MnTiVS4 (Cm)

The starting structure is a calculated one from the Open Quantum Materials Database.

Structure relaxed by PBEsol in the program VASP. Also run on that structure: the hybrid HSE06 (VASP) and r2SCAN (VASP). Relaxed separately: the machine-learned potential PET-OMat-S.

Computing times, on virtual CPUs of a shared Intel Xeon server
Method | k-points | One run
PBEsol (VASP) | 11×7×11 | 2.9 min on 12 CPUs
r2SCAN (VASP) | 11×7×11 | 10 min on 12 CPUs
HSE06 (VASP) | 6×4×6 | 2.7 h on 16 CPUs
PET-OMat-S | n/a | under 1 s on 1 CPU
One run is the wall time to compute the 7-atom cell from scratch, at fixed geometry with those k-points, plus any analysis of its bands, orbitals and charges, which differs between methods.

The formation energy's elemental references include antiferromagnetic fcc Mn and the S8 molecule. The density of states is a broadened average over interpolated bands, and can be 20% or more from the value at the Fermi level itself. Bulk MnTiVS4 was computed with parallel spins. At its relaxed geometry under PBEsol, one antiparallel start ends within 15 meV per magnetic atom, so the true order is left open.

Monoclinic, Cm (No. 8), with a = 12.208 Å, b = 3.240 Å, c = 5.819 Å, β = 115.7°
S 2a (0.1021, 0, 0.720), 2a (0.3820, 0, 0.677), 2a (0.6305, 0, 0.229), 2a (0.8472, 0, 0.124)
Ti 2a (0.4822, 0, 0.377)
V 2a (0.7402, 0, 0.688)
Mn 2a (0.0003, 0, 0.001)

Formation energy (eV/atom): PBEsol gives −1.088, PET-OMat-S gives −1.015
Spin moment per atom (μB): PBEsol gives 0.35, HSE06 gives 0.43, r2SCAN gives 0.47
Volume per atom (Å³): PBEsol gives 14.82, PET-OMat-S gives 15.76
Bulk modulus (GPa): PET-OMat-S gives 39
Density of states at E_F (states/eV per atom): PBEsol gives 0.52, r2SCAN gives 0.35

It has no band gap in PBEsol, and the states at the Fermi level are mainly Mn d and V d. PBEsol+DMFT in the program w2dynamics has no result, as its moments came out too far above those with which the cell was relaxed.

At 0 K, PET-OMat-S finds no imaginary vibration in a supercell of 14 atoms.